Computed properties of Au3Ge (I4/mmm)

This crystal was derived from Cu3Ge (Pmmn) by replacing Cu by Au, then relaxing it anew from a structure of space group I4/mmm.

Structure relaxed by PBEsol in the program VASP. Relaxed separately: the machine-learned potential PET-OMat-S and r2SCAN (VASP).

Computing times, on virtual CPUs of a shared Intel Xeon server
Method | k-points | One run
PBEsol (VASP) | 11×11×11 | 84 s on 1 CPU
r2SCAN (VASP) | 11×11×11 | 3.8 min on 1 CPU
rMS-RPBEl (VASP) | 11×11×11 | 4.5 min on 1 CPU
PET-OMat-S | n/a | under 1 s on 1 CPU
One run is the wall time to compute the 4-atom cell from scratch, at fixed geometry with those k-points, plus any analysis of its bands, orbitals and charges, which differs between methods.

The Fermi velocity is from interpolated bands, which at times puts it 10 to 20% too low. The density of states is a broadened average over interpolated bands, and can be 20% or more from the value at the Fermi level itself.

The crystal is tetragonal (I4/mmm). Its primitive cell in fractional coordinates:
a, b, c = 4.985, 4.985, 4.985 Å; α, β, γ = 131.12°, 131.12°, 71.62°
Au 0 0 0
Au 0.75 0.25 0.5
Au 0.25 0.75 0.5
Ge 0.5 0.5 0

At 0 K, PBEsol finds no imaginary vibration at the zone centre, though r2SCAN finds almost no stiffness against one strain. In PBEsol another structure, of space group Pmmn, lies 10 meV/atom lower.

Property | Method and value
Formation energy (eV/atom) | PBEsol gives 0.038, PET-OMat-S gives 0.035, r2SCAN gives 0.131
Volume per atom (Å³) | PBEsol gives 17.20, PET-OMat-S gives 18.15, r2SCAN gives 17.73
Bulk modulus (GPa) | PBEsol gives 142
Density of states at E_F (states/eV per atom) | PBEsol gives 0.27, r2SCAN gives 0.25
Shear modulus (GPa) | PBEsol gives 17
Debye temperature from elasticity (K) | PBEsol gives 135
Highest phonon at Γ (cm⁻¹) | PBEsol gives 135, PET-OMat-S gives 121, r2SCAN gives 126
Mean Fermi velocity (10⁵ m/s) | PBEsol gives 8.7, r2SCAN gives 9.5

It has no band gap in PBEsol.